Tetragonal Rb2BeO2 from first principles

Rb2BeO2 was derived from K2BeO2 (I4/mmm) by replacing K by Rb.

VASP relaxed the cell in HSE06, with PBE PAW potentials (Be, O, Rb_sv), a 520 eV cutoff, Gaussian smearing of 0.02 eV, 25% exact exchange screened at 0.2 1/Å, and energies, forces and stresses corrected to twice the k-points along each axis by r2SCAN's change. A copy was also relaxed with r2SCAN (VASP), the machine-learned potential MACE-MPA-0 and SCAN+rVV10 (VASP).

Computing times, on virtual CPUs of a shared Intel Xeon server
Method | k-points | One run
HSE06 (VASP) | 4×4×4 | not given
r2SCAN (VASP) | 7×7×7 | not given
SCAN+rVV10 (VASP) | 7×7×7 | not given
SCAN (GPAW) | 7×7×7 | 3.8 min on 8 CPUs
HSEsol (VASP) | 4×4×4 | not given
HSE06+BSE (VASP) | 7×7×7 | not given
MACE-MPA-0 | n/a | under 1 s on 1 CPU
One run is the wall time to compute the 5-atom cell from scratch, at fixed geometry with those k-points, plus any analysis of its bands, orbitals and charges, which differs between methods. Semilocal runs correct the energies, forces and stresses of HSE06 (VASP) and HSEsol (VASP) for a coarse k-mesh, and a single run's time leaves them out. The time of a method with +BSE in its name includes its semilocal bands and screening, but not the run whose gap it borrows.

SCAN+rVV10 is the meta-GGA SCAN with nonlocal correlation for dispersion forces. SCAN+rVV10 typically makes a semiconductor's gap 0.8 eV too narrow. The HSE06 k-mesh is coarse, which can put its gap about 0.05 eV off.

The crystal is tetragonal (I4/mmm). Its primitive cell in POSCAR format:
Rb2BeO2
1.0
-4.1416 0 0
0 4.1416 0
2.0708 -2.0708 -6.1881
Be O Rb
1 2 2
Direct
0 0 0
0.8849 0.8849 0.7697
0.1151 0.1151 0.2303
0.656 0.656 0.3121
0.344 0.344 0.6879

Rb has 5 O at 2.83 to 2.97 Å.

At 0 K, PBEsol in the program Quantum ESPRESSO finds no imaginary vibration at the zone centre.

Property | Method and value
Band gap (eV) | HSE06 gives 4.10, r2SCAN gives 3.21, SCAN+rVV10 gives 3.15
Formation energy (eV/atom) | HSE06 gives −1.756, r2SCAN gives −1.915, MACE-MPA-0 gives −1.824, SCAN+rVV10 gives −1.971
Volume per atom (Å³) | HSE06 gives 21.23, r2SCAN gives 20.86, MACE-MPA-0 gives 22.01, SCAN+rVV10 gives 20.32
Bulk modulus (GPa) | MACE-MPA-0 gives 23
Harmonic-mean electron mass (m_e) | r2SCAN gives 0.450, SCAN+rVV10 gives 0.443
Harmonic-mean hole mass (m_e) | r2SCAN gives 2.31, SCAN+rVV10 gives 2.20
Shear modulus (GPa) | MACE-MPA-0 gives 8

In HSE06 the gap is direct; the valence edge is mainly O p; the conduction edge is mainly Rb s and O s. Excitons were added by the Bethe-Salpeter equation (HSE06+BSE, in VASP), on PBEsol bands moved rigidly to the gap of HSE06. In tests, such excitons' binding energies lay up to 35% above those of published calculations. The ions are held still. In a polar crystal their screening weakens the real binding, at times severalfold if it is well under 1 eV. The equation's k-mesh and limited bands can put its refractive index 5% off, or 10% near the absorption edge. HSE06's gap is often 1 to 3 eV too narrow in a wide-gap crystal, and about 1 eV in a thin film, which puts the excitons too low by as much, and an index up to 15% too high. In HSE06+BSE, the lowest direct exciton's binding energy is 0.97 eV and the mean refractive index at 589 nm is 1.76. The binding energy counts from the smallest direct gap, and that exciton is dark or weak.